Computed properties of Y4N2SeS (P21/m)

Y4N2SeS was modelled from Y2NSe (R-3m; itself made from YSe by substitution) by making a 2 + 2 superlattice of Se and S (10-10) planes (on the ordered crystal's own axes).

The geometry is from LDA (Quantum ESPRESSO, 40 Ry cutoff) under symmetry constraints. Values from the machine-learned potential PET-OMat-S follow a separate relaxation.

Computing times, on virtual CPUs of a shared server
Method | k-points | One run
LDA (Quantum ESPRESSO) | 8×4×3 | 4.4 min on 8 CPUs
TPSS (VASP) | 8×4×3 | not given
PET-OMat-S | n/a | under 1 s on 1 CPU
One run is the wall time to compute the 16-atom cell from scratch, at fixed geometry with those k-points, plus any analysis of its bands, orbitals and charges, which differs between methods.

The density of states is a broadened average over interpolated bands, and can be 20% or more from the value at the Fermi level itself. The formation energy's elemental references include the S8 molecule.

The crystal is monoclinic, P21/m (No. 11), with a = 7.493 Å, b = 3.578 Å, c = 10.352 Å, β = 93.5°. Its sites are N 2e (0.378, 1/4, 0.3730), 2e (0.128, 3/4, 0.1228); S 2e (0.373, 1/4, 0.8742); Se 2e (0.122, 3/4, 0.6237); Y 2e (0.162, 3/4, 0.3548), 2e (0.351, 1/4, 0.1350), 2e (0.407, 1/4, 0.6117), 2e (0.904, 1/4, 0.1086).

Property | Method and value
Formation energy (eV/atom) | LDA gives −2.090, PET-OMat-S gives −1.830
Volume per atom (Å³) | LDA gives 17.31, PET-OMat-S gives 18.38
Bulk modulus (GPa) | PET-OMat-S gives 110
Density of states within 0.4 eV of E_F (states/eV per atom) | LDA gives 0.29

It has no band gap in LDA, and the states at the Fermi level are mainly Y d.

At 0 K, PET-OMat-S finds no imaginary vibration in a supercell of 32 atoms.